Relaxed structures: SrPd4In6

In SrPd4In6, one Pd atom in 12 was replaced by Zn or Ag. All runs used one cell of 33 atoms, in which the atoms and the lattice relaxed.

Zn substituting for Pd in SrPd4In6 (I-42m), 1 in 12, relaxed in r2SCAN:
33
Lattice="-7.0466 -0.0051 -0.0222 -0.0051 -7.0466 0.0222 3.5684 -3.5684 14.9924" pbc="T T T"
Sr -0.011 -7.04 0.055
Pd -4.731 -4.708 0.753
Pd -2.344 -2.321 0.753
In -2.269 -4.783 2.012
In -4.793 -2.259 2.031
In -5.801 -5.608 2.96
In -1.444 -1.25 2.96
Pd -1.2 -5.852 4.191
Zn -5.946 -1.105 4.168
Sr -3.482 -3.569 4.992
In -3.463 -7.061 5.13
In 0.009 -3.589 5.13
Pd -1.109 -8.289 5.758
Pd 1.237 -5.943 5.758
In -1.215 -5.837 7.042
In 1.306 -8.358 7.095
In -4.743 -4.856 7.936
In -2.196 -2.309 7.936
Pd -2.28 -4.772 9.207
Pd -4.663 -2.389 9.187
In -3.477 -7.1 9.987
Sr 0.038 -7.09 10.015
In 0.049 -3.575 9.987
Pd -2.244 -9.384 10.761
Pd 2.333 -4.808 10.761
In 2.333 -9.385 12.032
In -2.252 -4.8 12.01
In -1.209 -8.325 12.959
In 1.274 -5.843 12.959
Pd 1.264 -8.316 14.206
Pd -1.206 -5.846 14.209
In 0.03 -10.607 14.986
In 3.555 -7.082 14.986

Zn substituting for Pd in SrPd4In6 (I-42m), 1 in 12, relaxed in PBEsol:
33
Lattice="-6.985 -0.0015 -0.0221 -0.0015 -6.985 0.0221 3.539 -3.539 14.9143" pbc="T T T"
Sr -0.008 -6.978 0.048
Pd -4.674 -4.649 0.743
Pd -2.338 -2.313 0.743
In -2.238 -4.749 2.016
In -4.764 -2.223 2.035
In -5.74 -5.559 2.932
In -1.428 -1.247 2.932
Pd -1.18 -5.807 4.182
Zn -5.896 -1.091 4.156
Sr -3.444 -3.542 4.968
In -3.433 -7.004 5.1
In 0.018 -3.554 5.1
Pd -1.081 -8.2 5.718
Pd 1.213 -5.905 5.718
In -1.211 -5.775 7.02
In 1.303 -8.289 7.08
In -4.713 -4.824 7.88
In -2.162 -2.274 7.88
Pd -4.604 -2.383 9.145
Pd -2.275 -4.711 9.163
In -3.445 -7.036 9.93
In 0.049 -3.541 9.93
Sr 0.038 -7.025 9.968
Pd -2.23 -9.309 10.699
Pd 2.323 -4.757 10.699
In 2.308 -9.294 11.979
In -2.221 -4.765 11.956
In -1.202 -8.262 12.882
In 1.275 -5.784 12.882
Pd 1.248 -8.234 14.139
Pd -1.183 -5.804 14.141
In 0.035 -10.513 14.912
In 3.527 -7.022 14.912

Ag substituting for Pd in SrPd4In6 (I-42m), 1 in 12, relaxed in r2SCAN:
33
Lattice="-7.0575 -0.0032 0.0022 -0.0032 -7.0575 -0.0022 3.5224 -3.5224 15.0084" pbc="T T T"
Sr -7.031 -0.029 0.059
Pd -4.735 -4.778 0.736
Pd -2.282 -2.326 0.736
In -2.277 -4.784 2.016
In -4.738 -2.322 1.977
In -5.83 -5.605 2.987
In -1.456 -1.23 2.987
Ag -5.903 -1.157 4.141
Pd -1.223 -5.838 4.209
Sr -3.535 -3.526 5.011
In -3.52 -7.005 5.123
In -0.056 -3.541 5.123
Pd -1.223 -8.28 5.781
Pd 1.219 -5.837 5.781
In -1.243 -5.817 7.048
In 1.234 -8.295 7.071
In -4.774 -4.787 7.978
In -2.274 -2.287 7.978
Pd -2.304 -4.756 9.232
Pd -4.741 -2.32 9.236
In -3.529 -7.065 10.005
Sr -0.004 -7.056 10.026
In 0.004 -3.532 10.005
Pd -2.3 -9.367 10.767
Pd 2.306 -4.761 10.767
In 2.296 -9.357 12.037
In -2.29 -4.771 12.031
In -1.247 -8.327 12.965
In 1.266 -5.814 12.965
Pd 1.229 -8.29 14.219
Pd -1.214 -5.847 14.199
In -3.516 -7.076 14.975
In 0.015 -3.545 14.975

Ag substituting for Pd in SrPd4In6 (I-42m), 1 in 12, relaxed in PBEsol:
33
Lattice="-6.9943 0 0.0022 0 -6.9943 -0.0022 3.4925 -3.4925 14.9279" pbc="T T T"
Sr -6.97 -0.024 0.054
Pd -4.679 -4.721 0.727
Pd -2.274 -2.315 0.727
In -2.246 -4.748 2.019
In -4.706 -2.288 1.984
In -5.768 -5.554 2.959
In -1.44 -1.227 2.959
Ag -5.855 -1.14 4.129
Pd -1.201 -5.793 4.198
Sr -3.498 -3.497 4.986
In -3.489 -6.946 5.089
In -0.049 -3.505 5.089
Pd -1.193 -8.187 5.74
Pd 1.192 -5.801 5.74
In 1.235 -8.229 7.047
In -1.241 -5.753 7.026
In -4.742 -4.754 7.921
In -2.24 -2.252 7.921
Pd -2.298 -4.696 9.189
Pd -4.682 -2.312 9.191
In -3.494 -7 9.95
In 0.006 -3.5 9.95
Sr -0.002 -6.992 9.973
Pd -2.288 -9.294 10.702
Pd 2.299 -4.707 10.702
In 2.27 -9.264 11.984
In -2.257 -4.737 11.981
In -1.241 -8.262 12.883
In 1.268 -5.753 12.883
Pd -1.187 -5.807 14.132
Pd 1.209 -8.203 14.15
In -3.482 -7.01 14.897
In 0.016 -3.512 14.897
